Relaxed structures: HfSn

The outermost plane of Hf on both faces of a (11-20) film of HfSn was replaced by Li, Be or Rh. The film has 10 atoms in its cell. They relaxed, at the in-plane lattice that an earlier step gave it.

A (11-20) film of HfSn, about 8 Å thick, relaxed in PBEsol (VASP):
10
Lattice="5.2325 0 0 -1.9463 5.1733 0 0 0 19.3825" pbc="T T F"
Sn 2.616 0 6.439
Hf -0.973 2.587 6.777
Sn 1.643 2.587 7.93
Hf 0 0 8.144
Sn 2.616 0 9.691
Hf -0.973 2.587 9.691
Hf 0 0 11.238
Sn 1.643 2.587 11.452
Hf -0.973 2.587 12.606
Sn 2.616 0 12.943

A (11-20) film of HfSn, about 8 Å thick, with Li for the outermost Hf, relaxed in PBEsol (VASP):
10
Lattice="5.2325 0 0 -1.9463 5.1733 0 0 0 19.5039" pbc="T T F"
Li -0.973 2.587 6.579
Sn 2.616 0 6.688
Sn 1.643 2.587 8.051
Hf 0 0 8.219
Sn 2.616 0 9.752
Hf -0.973 2.587 9.752
Hf 0 0 11.285
Sn 1.643 2.587 11.452
Sn 2.616 0 12.816
Li -0.973 2.587 12.925

A (11-20) film of HfSn, about 8 Å thick, with Be for the outermost Hf, relaxed in PBEsol (VASP):
10
Lattice="5.2325 0 0 -1.9463 5.1733 0 0 0 19.5039" pbc="T T F"
Sn 2.616 0 6.629
Be -0.973 2.587 7.216
Sn 1.643 2.587 7.982
Hf 0 0 8.122
Sn 2.616 0 9.752
Hf -0.973 2.587 9.752
Hf 0 0 11.381
Sn 1.643 2.587 11.522
Be -0.973 2.587 12.287
Sn 2.616 0 12.875

A (11-20) film of HfSn, about 8 Å thick, with Rh for the outermost Hf, relaxed in PBEsol (VASP) (doubtful):
10
Lattice="5.2325 0 0 -1.9463 5.1733 0 0 0 19.5039" pbc="T T F"
Sn 2.616 0 6.652
Rh -0.973 2.587 7.274
Sn 1.643 2.587 7.822
Hf 0 0 8.153
Sn 2.616 0 9.752
Hf -0.973 2.587 9.752
Hf 0 0 11.35
Sn 1.643 2.587 11.682
Rh -0.973 2.587 12.23
Sn 2.616 0 12.852
